Computed properties of Sc2Ag4MgAl (P4/nmm)

Sc2Ag4MgAl was derived from ScAg2Al (Fm-3m) by making a 2 + 2 superlattice of Al and Mg (001) planes.

Method
Quantum ESPRESSO relaxed the cell in PBEsol, with GBRV 1.5 ultrasoft PBEsol pseudopotentials, cutoffs of 50 Ry for the orbitals and 400 Ry for the density, and Gaussian smearing of 0.1 eV. A copy was also relaxed with the machine-learned potential PET-OMAD-S.

Computing times, on virtual CPUs of a shared server
Method | k-points | One run
PBEsol (Quantum ESPRESSO) | 7×7×3 | 2.7 min on 16 CPUs
PET-OMAD-S | n/a | under 1 s on 1 CPU
One run is the wall time to compute the 16-atom cell from scratch, at fixed geometry with those k-points, plus any analysis of its bands, orbitals and charges, which differs between methods.

The density of states is a broadened average over interpolated bands, and can be 20% or more from the value at the Fermi level itself.

Structure
The crystal is tetragonal (P4/nmm). Its primitive cell in POSCAR format:
Sc2Ag4MgAl
1.0
4.6386 0 0
0 4.6386 0
0 0 13.2447
Mg Al Sc Ag
2 2 4 8
Direct
0 0 0.9982
0.5 0.5 0.2518
0 0 0.5018
0.5 0.5 0.7482
0.5 0.5 0.9948
0.5 0.5 0.5049
0 0 0.2552
0 0 0.7451
0.5 0 0.125
0.5 0 0.625
0 0.5 0.3825
0 0.5 0.8675
0 0.5 0.125
0 0.5 0.625
0.5 0 0.3825
0.5 0 0.8675

Properties
Property | Method and value
Formation energy (eV/atom) | PBEsol gives −0.339, PET-OMAD-S gives −0.327
Volume per atom (Å³) | PBEsol gives 17.81, PET-OMAD-S gives 17.80
Bulk modulus (GPa) | PET-OMAD-S gives 86
Density of states within 0.4 eV of E_F (states/eV per atom) | PBEsol gives 0.51

It has no band gap in PBEsol.

Stability
At 0 K, PET-OMAD-S finds no imaginary vibration in a supercell of 64 atoms.